Relaxed structures: Ti4AgIn3

In Ti4AgIn3, one In atom in 12 (next to 4 Ag and 8 Ti) was replaced by Al, Zn or Cd. All runs used one cell of 32 atoms, in which the atoms and the lattice relaxed.

Ti4AgIn3 (Fmmm), relaxed in r2SCAN:
{"group": "Fmmm", "cell": {"a": 5.885, "b": 5.888, "c": 16.999}, "sites": [["Ag", "4a", 0, 0, 0], ["In", "4b", 0, 0, 0.5], ["In", "8i", 0, 0, 0.2497], ["Ti", "16j", 0.25, 0.25, 0.1235]]}

Ti4AgIn3 (Fmmm), relaxed in PBEsol:
{"group": "Fmmm", "cell": {"a": 5.831, "b": 5.832, "c": 16.837}, "sites": [["Ag", "4a", 0, 0, 0], ["In", "4b", 0, 0, 0.5], ["In", "8i", 0, 0, 0.2496], ["Ti", "16j", 0.25, 0.25, 0.1233]]}

Al substituting for In (next to 4 Ag and 8 Ti) in Ti4AgIn3 (Fmmm), 1 in 12, relaxed in r2SCAN:
{"group": "C2/m", "cell": {"a": 11.755, "b": 11.746, "c": 8.947, "beta": 109.17}, "sites": [["Ag", "4g", 0, 0.2546, 0], ["Ag", "4i", 0.2455, 0.5, 0.0004], ["Al", "2b", 0, 0.5, 0], ["In", "2a", 0, 0, 0], ["In", "4e", 0.25, 0.25, 0], ["In", "4i", 0.1253, 0.5, 0.5028], ["In", "4i", 0.1255, 0, 0.5006], ["In", "8j", 0.125, 0.2504, 0.4999], ["Ti", "8j", 0.0621, 0.377, 0.7576], ["Ti", "8j", 0.0636, 0.1252, 0.754], ["Ti", "8j", 0.1837, 0.3771, 0.2437], ["Ti", "8j", 0.1862, 0.1253, 0.2449]]}

Al substituting for In (next to 4 Ag and 8 Ti) in Ti4AgIn3 (Fmmm), 1 in 12, relaxed in PBEsol:
{"group": "C2/m", "cell": {"a": 11.64, "b": 11.635, "c": 8.877, "beta": 109.14}, "sites": [["Ag", "4g", 0, 0.2543, 0], ["Ag", "4i", 0.2458, 0.5, 0.0003], ["Al", "2b", 0, 0.5, 0], ["In", "2a", 0, 0, 0], ["In", "4e", 0.25, 0.25, 0], ["In", "4i", 0.1254, 0.5, 0.5029], ["In", "4i", 0.1255, 0, 0.5007], ["In", "8j", 0.125, 0.2503, 0.4999], ["Ti", "8j", 0.0621, 0.377, 0.7576], ["Ti", "8j", 0.0637, 0.1252, 0.7542], ["Ti", "8j", 0.1838, 0.377, 0.2436], ["Ti", "8j", 0.1861, 0.1254, 0.2446]]}

Zn substituting for In (next to 4 Ag and 8 Ti) in Ti4AgIn3 (Fmmm), 1 in 12, relaxed in r2SCAN:
{"group": "C2/m", "cell": {"a": 11.743, "b": 11.734, "c": 8.942, "beta": 109.16}, "sites": [["Ag", "4g", 0, 0.2531, 0], ["Ag", "4i", 0.247, 0.5, 0.0005], ["In", "2a", 0, 0, 0], ["In", "4e", 0.25, 0.25, 0], ["In", "4i", 0.125, 0.5, 0.5021], ["In", "4i", 0.1257, 0, 0.5007], ["In", "8j", 0.125, 0.2505, 0.5], ["Ti", "8j", 0.062, 0.3773, 0.7582], ["Ti", "8j", 0.0636, 0.1255, 0.7534], ["Ti", "8j", 0.1834, 0.3773, 0.243], ["Ti", "8j", 0.1866, 0.1255, 0.2455], ["Zn", "2b", 0, 0.5, 0]]}

Zn substituting for In (next to 4 Ag and 8 Ti) in Ti4AgIn3 (Fmmm), 1 in 12, relaxed in PBEsol:
{"group": "C2/m", "cell": {"a": 11.636, "b": 11.628, "c": 8.863, "beta": 109.15}, "sites": [["Ag", "4g", 0, 0.2531, 0], ["Ag", "4i", 0.247, 0.5, 0.0004], ["In", "2a", 0, 0, 0], ["In", "4e", 0.25, 0.25, 0], ["In", "4i", 0.125, 0.5, 0.5023], ["In", "4i", 0.1257, 0, 0.5008], ["In", "8j", 0.125, 0.2505, 0.5], ["Ti", "8j", 0.062, 0.3774, 0.7588], ["Ti", "8j", 0.0638, 0.1255, 0.7538], ["Ti", "8j", 0.1831, 0.3774, 0.2426], ["Ti", "8j", 0.1865, 0.1256, 0.2452], ["Zn", "2b", 0, 0.5, 0]]}

Cd substituting for In (next to 4 Ag and 8 Ti) in Ti4AgIn3 (Fmmm), 1 in 12, relaxed in r2SCAN:
{"group": "C2/m", "cell": {"a": 11.754, "b": 11.749, "c": 9.004, "beta": 109.04}, "sites": [["Ag", "4g", 0, 0.2505, 0], ["Ag", "4i", 0.2495, 0.5, 0], ["Cd", "2b", 0, 0.5, 0], ["In", "2a", 0, 0, 0], ["In", "4e", 0.25, 0.25, 0], ["In", "4i", 0.1251, 0.5, 0.5004], ["In", "4i", 0.1252, 0, 0.5007], ["In", "8j", 0.1248, 0.25, 0.4994], ["Ti", "8j", 0.0631, 0.3752, 0.7528], ["Ti", "8j", 0.0632, 0.125, 0.753], ["Ti", "8j", 0.1866, 0.3751, 0.247], ["Ti", "8j", 0.1868, 0.125, 0.2472]]}

Cd substituting for In (next to 4 Ag and 8 Ti) in Ti4AgIn3 (Fmmm), 1 in 12, relaxed in PBEsol:
{"group": "C2/m", "cell": {"a": 11.646, "b": 11.642, "c": 8.917, "beta": 109.05}, "sites": [["Ag", "4g", 0, 0.2505, 0], ["Ag", "4i", 0.2495, 0.5, 0], ["Cd", "2b", 0, 0.5, 0], ["In", "2a", 0, 0, 0], ["In", "4e", 0.25, 0.25, 0], ["In", "4i", 0.1251, 0.5, 0.5004], ["In", "4i", 0.1252, 0, 0.5008], ["In", "8j", 0.1248, 0.25, 0.4993], ["Ti", "8j", 0.0631, 0.3753, 0.7534], ["Ti", "8j", 0.0633, 0.125, 0.7533], ["Ti", "8j", 0.1864, 0.3752, 0.2465], ["Ti", "8j", 0.1868, 0.125, 0.2469]]}
